Computed properties of In5P4Sb (Cm)

The starting structure is that of InP (F-43m), with 1/5 of the P replaced by Sb in one ordered arrangement.

How was it computed?
We optimised the atoms and lattice with plane-wave HSE06 in our DFT code, keeping the symmetry. For comparison we relaxed it with r2SCAN (our DFT code).

Computing times, on virtual CPUs of a shared AMD EPYC server
Method | k-points | One run
HSE06 (our DFT code) | 4×4×4 | 2.4 min on 2 CPUs
r2SCAN (our DFT code) | 6×6×6 | 3.5 min on 1 CPU
r2SCAN+SOC (our DFT code) | 6×6×6 | 3.3 min on 4 CPUs
HSEsol (our DFT code) | 4×4×4 | 2.2 min on 2 CPUs
G0W0@r2SCAN (VASP) | 3×3×3 | not given
evGW0@r2SCAN (VASP) | 3×3×3 | not given
One run is the wall time to compute the 10-atom cell from scratch, at fixed geometry with those k-points, plus any analysis of its bands, orbitals and charges, which differs between methods. Semilocal runs correct the energies, forces and stresses of HSE06 (our DFT code) and HSEsol (our DFT code) for a coarse k-mesh, and a single run's time leaves them out.

Spin-orbit coupling is left out of the properties listed below, though the crystal holds Sb. The formation energy's elemental references include orthorhombic P. The HSE06 k-mesh is coarse, which can put its gap about 0.05 eV off.

Where are the atoms?
The crystal is monoclinic (Cm). Its primitive cell in fractional coordinates:
a, b, c = 4.26, 7.377, 9.528 Å; α, β, γ = 75.08°, 102.92°, 106.78°
P 0.4045 0.9546 0.8543
P 0.7952 0.1446 0.4459
P 0.9966 0.7553 0.2378
P 0.205 0.3473 0.0627
In 0.0032 0.0102 0.9961
In 0.2139 0.6033 0.8244
In 0.3846 0.1726 0.5965
In 0.5955 0.8122 0.3787
In 0.8034 0.4016 0.2051
Sb 0.5983 0.5482 0.6484

What does the calculation predict?
Property | Method and value
Band gap (eV) | HSE06 gives 0.74, r2SCAN gives 0.43
Formation energy (eV/atom) | HSE06 gives −0.289, r2SCAN gives −0.324
Volume per atom (Å³) | HSE06 gives 27.34, r2SCAN gives 27.42
Harmonic-mean electron mass (m_e) | r2SCAN gives 0.050

The self-consistent evGW0@r2SCAN in the program VASP gives a band gap of 0.83 eV. Local-orbital LDA in the program CP2K disagrees on the band gap, giving 0.00 eV. PBEsol+D3(BJ) in the program VASP disagrees on the band gap, giving 0.00 eV.

What has been measured?
The measured band gap is 0.886 eV at 10 K (quoted by Talwar et al., 2023; on samples of about this composition whose sites are disordered), while G0W0@r2SCAN gives 0.77 eV.

What is known of its stability?
At 0 K, HSE06 finds no imaginary vibration at the zone centre.